Crystal record: LaGeBi2 (P4/mmm)

The starting structure is a calculated one from the Alexandria database (agm001207940).

How was it computed?
We optimised the atoms and lattice with plane-wave r2SCAN in VASP, keeping the symmetry. For comparison we relaxed it with the hybrid HSE06 (VASP) and PBEsol (GPAW).

Computing times, on virtual CPUs of a shared AMD EPYC server
Method | k-points | One run
r2SCAN (VASP) | 8×8×8 | not given
r2SCAN (GPAW) | 8×8×8 | 5.2 min on 8 CPUs
PBEsol (GPAW) | 8×8×8 | 3.5 min on 2 CPUs
r2SCAN+rVV10 (VASP) | 8×8×8 | not given
MS-PBEl (VASP) | 8×8×8 | not given
HSE06 (VASP) | 6×6×6 | not given
RPA@r2SCAN (VASP) | n/a | not given
One run is the wall time to compute the 4-atom cell from scratch, at fixed geometry with those k-points, plus any analysis of its bands, orbitals and charges, which differs between methods. HSE06 (VASP) takes its exact exchange from every second k-point along each axis. The RPA's time for a cell covers about twenty starts of its program, on the primitive cell and several k-meshes, which count as one run.

HSE06 tends to make a metal's bands too wide and its moments too large, so a GGA is often nearer to measurement. The density of states is a broadened average over interpolated bands, and can be 20% or more from the value at the Fermi level itself.

Where are the atoms?
data_LaGeBi2
_symmetry_space_group_name_H-M 'P4/mmm'
_symmetry_Int_Tables_number 123
_cell_length_a 4.749
_cell_length_b 4.749
_cell_length_c 5.029
_cell_angle_alpha 90
_cell_angle_beta 90
_cell_angle_gamma 90
loop_
_atom_site_label
_atom_site_fract_x
_atom_site_fract_y
_atom_site_fract_z
Ge1 0.5 0.5 0
La1 0 0 0
Bi1 0 0.5 0.5

What is known of its stability?
At 0 K, PBEsol finds no imaginary vibration at the zone centre. The RPA's numerical error is about 5 meV per atom in a crystal with a clear gap and 15 in one without, or at times three times that, so it doesn't resolve smaller differences. In RPA@r2SCAN (VASP), at the r2SCAN geometry, this crystal's formation energy from the elements is −0.416 eV/atom.

What does the calculation predict?
Formation energy (eV/atom): r2SCAN gives −0.470, HSE06 gives −0.507, PBEsol gives −0.513
Volume per atom (Å³): r2SCAN gives 28.35, HSE06 gives 27.94, PBEsol gives 27.16
Bulk modulus (GPa): r2SCAN gives 59, PBEsol gives 63
Density of states at E_F (states/eV per atom): r2SCAN gives 0.62, HSE06 gives 0.46, PBEsol gives 0.65
Shear modulus (GPa): r2SCAN gives 21, PBEsol gives 27
Debye temperature from elasticity (K): r2SCAN gives 167, PBEsol gives 186

It has no band gap in r2SCAN, and the states at the Fermi level are mainly Bi p and Ge p. It has none in HSE06 either. With 10×10×10 k-points in place of 8×8×8, r2SCAN gives a density of states at E_F of 0.55 states/eV per atom.